Relaxed structures: LaYC2I2

Biaxial strain was applied to LaYC2I2 in the (001) plane. Positive strain is tensile. Indices refer to the conventional cell of the ordered crystal (Cm). The atoms and the rest of the lattice relaxed, so that the only stress is the imposed one.

LaYC2I2 (Cm), +1.2% biaxial strain in the (001) plane, relaxed in PBE+D3(BJ) (GPAW):
{"group": "Cm", "cell": {"a": 7.472, "b": 4.017, "c": 10.467, "beta": 93.49}, "sites": [["C", "2a", 0.0771, 0.5, 0.9829], ["C", "2a", 0.4242, 0, 0.0401], ["I", "2a", 0.1701, 0, 0.6509], ["I", "2a", 0.3265, 0.5, 0.3296], ["La", "2a", 0.3553, 0.5, 0.862], ["Y", "2a", 0.1469, 0, 0.1345]]}

LaYC2I2 (Cm), +2.4% biaxial strain in the (001) plane, relaxed in PBE+D3(BJ) (GPAW):
{"group": "Cm", "cell": {"a": 7.56, "b": 4.064, "c": 10.384, "beta": 93.42}, "sites": [["C", "2a", 0.0769, 0.5, 0.9839], ["C", "2a", 0.4237, 0, 0.0389], ["I", "2a", 0.1694, 0, 0.652], ["I", "2a", 0.3274, 0.5, 0.3288], ["La", "2a", 0.354, 0.5, 0.8628], ["Y", "2a", 0.1485, 0, 0.1337]]}

LaYC2I2 (Cm), +3.6% biaxial strain in the (001) plane, relaxed in PBE+D3(BJ) (GPAW):
{"group": "Cm", "cell": {"a": 7.649, "b": 4.112, "c": 10.301, "beta": 93.35}, "sites": [["C", "2a", 0.0766, 0.5, 0.9848], ["C", "2a", 0.4234, 0, 0.0378], ["I", "2a", 0.1688, 0, 0.653], ["I", "2a", 0.3284, 0.5, 0.328], ["La", "2a", 0.3528, 0.5, 0.8634], ["Y", "2a", 0.1501, 0, 0.133]]}

LaYC2I2 (Cm), +3.6% biaxial strain in the (001) plane, other dimensions held, relaxed in PBE+D3(BJ) (GPAW):
{"group": "Cm", "cell": {"a": 7.649, "b": 4.112, "c": 10.554, "beta": 93.68}, "sites": [["C", "2a", 0.0765, 0.5, 0.9851], ["C", "2a", 0.4238, 0, 0.037], ["I", "2a", 0.1665, 0, 0.6591], ["I", "2a", 0.3303, 0.5, 0.3223], ["La", "2a", 0.3516, 0.5, 0.866], ["Y", "2a", 0.1513, 0, 0.1304]]}
